Relaxed structures: CsEuTe2

A uniaxial stress strained CsEuTe2 along [0001]. Positive strain is tensile. The atoms and the rest of the lattice relaxed, so that the only stress is the imposed one.

CsEuTe2 (P63/mmc), spin-polarized, relaxed in PBEsol (VASP):
{"group": "P6_3/mmc", "cell": {"a": 4.599, "c": 17.45}, "sites": [["Cs", "2c", "1/3", "2/3", 0.25], ["Eu", "2a", 0, 0, 0], ["Te", "4f", "1/3", "2/3", 0.5969]]}

CsEuTe2 (P63/mmc), spin-polarized, relaxed in r2SCAN (VASP):
{"group": "P6_3/mmc", "cell": {"a": 4.727, "c": 17.615}, "sites": [["Cs", "2c", "1/3", "2/3", 0.25], ["Eu", "2a", 0, 0, 0], ["Te", "4f", "1/3", "2/3", 0.5955]]}

CsEuTe2 (P63/mmc), -2.4% uniaxial strain along [0001], spin-polarized, relaxed in PBEsol (VASP):
{"group": "P6_3/mmc", "cell": {"a": 4.647, "c": 17.033}, "sites": [["Cs", "2c", "1/3", "2/3", 0.25], ["Eu", "2a", 0, 0, 0], ["Te", "4f", "1/3", "2/3", 0.5964]]}

CsEuTe2 (P63/mmc), -2.4% uniaxial strain along [0001], spin-polarized, relaxed in r2SCAN (VASP):
{"group": "P6_3/mmc", "cell": {"a": 4.766, "c": 17.187}, "sites": [["Cs", "2c", "1/3", "2/3", 0.25], ["Eu", "2a", 0, 0, 0], ["Te", "4f", "1/3", "2/3", 0.5954]]}

CsEuTe2 (P63/mmc), -1.2% uniaxial strain along [0001], spin-polarized, relaxed in PBEsol (VASP):
{"group": "P6_3/mmc", "cell": {"a": 4.623, "c": 17.242}, "sites": [["Cs", "2c", "1/3", "2/3", 0.25], ["Eu", "2a", 0, 0, 0], ["Te", "4f", "1/3", "2/3", 0.5966]]}

CsEuTe2 (P63/mmc), -1.2% uniaxial strain along [0001], spin-polarized, relaxed in r2SCAN (VASP):
{"group": "P6_3/mmc", "cell": {"a": 4.749, "c": 17.398}, "sites": [["Cs", "2c", "1/3", "2/3", 0.25], ["Eu", "2a", 0, 0, 0], ["Te", "4f", "1/3", "2/3", 0.5954]]}

CsEuTe2 (P63/mmc), +1.2% uniaxial strain along [0001], spin-polarized, relaxed in PBEsol (VASP):
{"group": "P6_3/mmc", "cell": {"a": 4.575, "c": 17.661}, "sites": [["Cs", "2c", "1/3", "2/3", 0.25], ["Eu", "2a", 0, 0, 0], ["Te", "4f", "1/3", "2/3", 0.5971]]}

CsEuTe2 (P63/mmc), +1.2% uniaxial strain along [0001], spin-polarized, relaxed in r2SCAN (VASP):
{"group": "P6_3/mmc", "cell": {"a": 4.711, "c": 17.821}, "sites": [["Cs", "2c", "1/3", "2/3", 0.25], ["Eu", "2a", 0, 0, 0], ["Te", "4f", "1/3", "2/3", 0.5955]]}

CsEuTe2 (P63/mmc), +2.4% uniaxial strain along [0001], spin-polarized, relaxed in PBEsol (VASP):
{"group": "P6_3/mmc", "cell": {"a": 4.552, "c": 17.87}, "sites": [["Cs", "2c", "1/3", "2/3", 0.25], ["Eu", "2a", 0, 0, 0], ["Te", "4f", "1/3", "2/3", 0.5973]]}

CsEuTe2 (P63/mmc), +2.4% uniaxial strain along [0001], spin-polarized, relaxed in r2SCAN (VASP):
{"group": "P6_3/mmc", "cell": {"a": 4.685, "c": 18.032}, "sites": [["Cs", "2c", "1/3", "2/3", 0.25], ["Eu", "2a", 0, 0, 0], ["Te", "4f", "1/3", "2/3", 0.5956]]}

CsEuTe2 (P63/mmc), +2.4% uniaxial strain along [0001], other dimensions held, spin-polarized, relaxed in PBEsol (VASP):
{"group": "P6_3/mmc", "cell": {"a": 4.598, "c": 17.87}, "sites": [["Cs", "2c", "1/3", "2/3", 0.25], ["Eu", "2a", 0, 0, 0], ["Te", "4f", "1/3", "2/3", 0.5963]]}

CsEuTe2 (P63/mmc), +2.4% uniaxial strain along [0001], other dimensions held, spin-polarized, relaxed in r2SCAN (VASP):
{"group": "P6_3/mmc", "cell": {"a": 4.729, "c": 18.032}, "sites": [["Cs", "2c", "1/3", "2/3", 0.25], ["Eu", "2a", 0, 0, 0], ["Te", "4f", "1/3", "2/3", 0.5948]]}
